Crystal record: Na8Cu3V2O10 (Cm)

The starting structure is that of Na8Cu5O10 (Cm), with the Cu on one of its sites replaced by V.

Method
VASP relaxed the atoms and the lattice in PBE+U, with PBE PAW potentials (O, Na_pv, V_pv, Cu), a 520 eV cutoff, Gaussian smearing of 0.05 eV, U = 3.25 eV on V d and 3×3×4 k-points along the computed cell's own vectors. The spins are collinear and spin–orbit coupling is left out, so no moment has an orbital part. An atom's moment is the part within a sphere round it, so the atoms' moments needn't add up to the cell's. In a test, such moments on V to Ni lay typically 0.2 to 0.4 μB from measured ordered moments. In a test, a search of spin orders like the one below ended with antiparallel spins for three in four known antiferromagnets, and with parallel ones for seven in eight ferromagnets.

Computing times, on virtual CPUs of a shared Intel Xeon server
Method | k-points | Work | Runs | Total CPU time
PBE+U (VASP) | 3×3×4 | 1 cell of 23 atoms, relaxed | 24 | 14 h
A total includes any relaxation, mostly from another method's geometry, and further runs for band edges, spin states, other properties or references, whose cells and meshes can differ.

The atoms moved far, or the cell changed much in shape, as it relaxed. So its bonds may not be those of the starting structure. The PBE+U formation energy is against the pure elements, each relaxed by the same method but with no U on V. It includes the fitted corrections of Wang et al. (2021) that the Materials Project uses: −0.687 eV for each O and −1.700 eV for each V. In a test on known compounds, such values lay typically 0.05 eV per atom from measured enthalpies, and over 0.18 in one case of ten. It doesn't show whether the crystal is stable against other compounds.

Results
Net spin moment of the 23-atom cell: PBE+U gives 7.00 μB
Formation energy: PBE+U gives −1.598 eV/atom
Volume: PBE+U gives 14.59 Å³ per atom

In PBE+U the state given has parallel spins, and a gap at the computed k-points. Its spins started with sizes of 3 μB on V and 1 μB on Cu. The crystal was first relaxed from a start with parallel spins, and one other pattern of signs was then tried at that geometry. The first state is the one given. The other had antiparallel spins that don't cancel, with a net moment of 3.00 μB for this cell, and lay 3 meV per atom of Cu or V above it. So small a difference leaves the true order open. The relaxation kept the symmetry of the atoms and their starting spins. Any distortions of under 0.02 Å were then averaged out.

Structure
The crystal is monoclinic (Cm). Its 23-atom cell in fractional coordinates:
a, b, c = 8.403, 8.403, 5.655 Å; α, β, γ = 102.95°, 102.95°, 113.1°
O 0.1982 0.5418 0.4888
O 0.1473 0.1473 0.2736
O 0.6198 0.8125 0.0519
O 0.8125 0.6198 0.0519
O 0.005 0.4225 0.9544
O 0.5418 0.1982 0.4888
O 0.2904 0.2904 0.9676
O 0.7477 0.9735 0.5657
O 0.4225 0.005 0.9544
O 0.9735 0.7477 0.5657
Na 0.4832 0.8017 0.6472
Na 0.0227 0.231 0.5935
Na 0.4977 0.4977 0.8714
Na 0.7008 0.191 0.8674
Na 0.8017 0.4832 0.6472
Na 0.231 0.0227 0.5935
Na 0.191 0.7008 0.8674
Na 0.8907 0.8907 0.9108
V 0.1588 0.3644 0.1804
V 0.3644 0.1588 0.1804
Cu 0.5902 0.9969 0.2731
Cu 0.788 0.788 0.3265
Cu 0.9969 0.5902 0.2731

Spin moments in μB, in the same order of atoms:
PBE+U: 0.04 −0.03 0.27 0.27 0.07 0.04 0.00 0.21 0.07 0.21 0.00 0.00 0.00 0.00 0.00 0.00 0.00 0.00 1.79 1.79 0.51 0.52 0.51